Cubic Sr2FeCrSe6 from first principles

Sr2FeCrSe6 was built from Sr2FeMoO6 (I4/mmm) by replacing O by Se, then replacing Mo by Cr.

VASP relaxed the cell in PBEsol, with PBE PAW potentials (Cr_pv, Fe, Se, Sr_sv), a 500 eV cutoff, Gaussian smearing of 0.1 eV. A copy was also relaxed with the machine-learned potential PET-OMat-S and r2SCAN (VASP).

Computing times, on virtual CPUs of a shared Intel Xeon server
Method | k-points | One run
PBEsol (VASP) | 7×7×7 | 3.6 min on 4 CPUs
r2SCAN (VASP) | 7×7×7 | 4.1 min on 8 CPUs
PET-OMat-S | n/a | under 1 s on 1 CPU
One run is the wall time to compute the 10-atom cell from scratch, at fixed geometry with those k-points, plus any analysis of its bands, orbitals and charges, which differs between methods.

A machine-learned potential finds that this structure, once disturbed, distorts and gains at least 180 meV per atom. The density of states is a broadened average over interpolated bands, and can be 20% or more from the value at the Fermi level itself. Bulk Sr2FeCrSe6 was computed with parallel spins. At its relaxed geometry under PBEsol, one antiparallel start ends about 205 meV per magnetic atom higher, and no other order was tried.

{"space_group": "Fm-3m (No. 225)", "abc_angstrom": [9.71, 9.71, 9.71], "angles": [90, 90, 90], "sites": [["Se", "24e", 0, 0, 0.2485], ["Fe", "4a", 0, 0, 0], ["Sr", "8c", 0.25, 0.25, 0.25], ["Cr", "4b", 0, 0, 0.5]]}

At 0 K, PET-OMat-S finds it unstable, with imaginary vibration at the zone centre (down to 119i cm⁻¹).

Property | PBEsol | PET-OMat-S | r2SCAN
Formation energy (eV/atom) | −0.766 | −0.742 | −0.982
Spin moment per atom (μB) | 0.61 | n/a | 0.76
Volume per atom (Å³) | 22.88 | 24.14 | 24.38
Bulk modulus (GPa) | n/a | 45 | n/a
Density of states at E_F (states/eV per atom) | 0.93 | n/a | 0.61

It has no band gap in PBEsol, and the states at the Fermi level are mainly Se p and Fe d.